Relaxed structures: Sc2Si2O7

Biaxial strain was applied to Sc2Si2O7 in the (001) plane. Positive strain is tensile. The atoms and the rest of the lattice relaxed, so that the only stress is the imposed one.

Sc2Si2O7 (C2/m), -2% biaxial strain in the (001) plane, relaxed in PBE (VASP):
{"group": "C2/m", "cell": {"a": 6.429, "b": 8.416, "c": 4.818, "beta": 102.17}, "sites": [["O", "2c", 0, 0, 0.5], ["O", "4i", 0.1036, 0.5, 0.2806], ["O", "8j", 0.2373, 0.1598, 0.2155], ["Sc", "4g", 0, 0.3088, 0], ["Si", "4i", 0.2285, 0, 0.4103]]}

Sc2Si2O7 (C2/m), -1% biaxial strain in the (001) plane, relaxed in PBE (VASP):
{"group": "C2/m", "cell": {"a": 6.495, "b": 8.501, "c": 4.777, "beta": 102.53}, "sites": [["O", "2c", 0, 0, 0.5], ["O", "4i", 0.1046, 0.5, 0.2803], ["O", "8j", 0.2362, 0.1586, 0.2136], ["Sc", "4g", 0, 0.3095, 0], ["Si", "4i", 0.2261, 0, 0.4086]]}

Sc2Si2O7 (C2/m), +1% biaxial strain in the (001) plane, relaxed in PBE (VASP):
{"group": "C2/m", "cell": {"a": 6.626, "b": 8.673, "c": 4.697, "beta": 103.22}, "sites": [["O", "2c", 0, 0, 0.5], ["O", "4i", 0.1063, 0.5, 0.2802], ["O", "8j", 0.2335, 0.1565, 0.2096], ["Sc", "4g", 0, 0.3109, 0], ["Si", "4i", 0.2213, 0, 0.4049]]}

Sc2Si2O7 (C2/m), +2% biaxial strain in the (001) plane, relaxed in PBE (VASP):
{"group": "C2/m", "cell": {"a": 6.691, "b": 8.759, "c": 4.657, "beta": 103.56}, "sites": [["O", "2c", 0, 0, 0.5], ["O", "4i", 0.1071, 0.5, 0.2803], ["O", "8j", 0.232, 0.1555, 0.2076], ["Sc", "4g", 0, 0.3117, 0], ["Si", "4i", 0.219, 0, 0.4029]]}

Sc2Si2O7 (C2/m), +2% biaxial strain in the (001) plane, other dimensions held, relaxed in PBE (VASP):
{"group": "C2/m", "cell": {"a": 6.691, "b": 8.759, "c": 4.744, "beta": 103.2}, "sites": [["O", "2c", 0, 0, 0.5], ["O", "4i", 0.1081, 0.5, 0.2818], ["O", "8j", 0.232, 0.1553, 0.2086], ["Sc", "4g", 0, 0.312, 0], ["Si", "4i", 0.2198, 0, 0.4044]]}
